WSn2S4Se2 (P1)

This crystal was modelled from TaSn2S4Se2 (C2/m; itself made from SnS2 by substitution) by replacing Ta by W, then rearranging the Sn and W atoms into a pattern of space group P1.

Our DFT code relaxed the cell in r2SCAN+rVV10, with our DFT code's soft PAW datasets, plane waves to 500 eV, Gaussian smearing of 0.1 eV. That geometry also served for the hybrid HSE06 (our DFT code). A copy was also relaxed with rVV10 (our DFT code).

Computing times, on virtual CPUs of a shared AMD EPYC server
Method | k-points | One run
r2SCAN+rVV10 (our DFT code) | 5×5×4 | 4.4 min on 2 CPUs
r2SCAN+rVV10 (VASP) | 5×5×4 | not given
rVV10 (our DFT code) | 5×5×4 | 3 min on 2 CPUs
TM (VASP) | 5×5×4 | not given
HSE06 (our DFT code) | 5×5×4 | 3.2 min on 12 CPUs
One run is the wall time to compute the 18-atom cell from scratch, at fixed geometry with those k-points, plus any analysis of its bands, orbitals and charges, which differs between methods.

Spin-orbit coupling is left out of the properties listed below, though the crystal holds W. The formation energy's elemental references include the S8 molecule. The density of states is a broadened average over interpolated bands, and can be 20% or more from the value at the Fermi level itself.

The crystal is triclinic, P1 (No. 1), with a = 6.928 Å, b = 7.439 Å, c = 9.348 Å, α = 69.1°, β = 69.1°, γ = 74.1°. Its sites are S (0.590, 0.026, 0.652), (0.617, 0.546, 0.601), (0.421, 0.468, 0.356), (0.415, 0.943, 0.350), (0.746, 0.312, 0.044), (0.711, 0.819, 0.025), (0.270, 0.246, 0.972), (0.255, 0.683, 0.968); Se (0.036, 0.146, 0.699), (0.017, 0.640, 0.713), (0.961, 0.353, 0.311), (0.957, 0.820, 0.310); Sn (0.332, 0.345, 0.671), (0.325, 0.829, 0.656), (0.675, 0.133, 0.350), (0.045, 0.015, 0.000); W (0.679, 0.649, 0.293), (0.947, 0.528, 0.029).

Band gap (eV): r2SCAN+rVV10 gives 0.13, HSE06 gives 0.44, rVV10 gives 0.00
Formation energy (eV/atom): r2SCAN+rVV10 gives −0.540, rVV10 gives −0.456
Volume per atom (Å³): r2SCAN+rVV10 gives 23.02, rVV10 gives 23.68
Density of states within 0.4 eV of E_F (states/eV per atom): rVV10 gives 0.25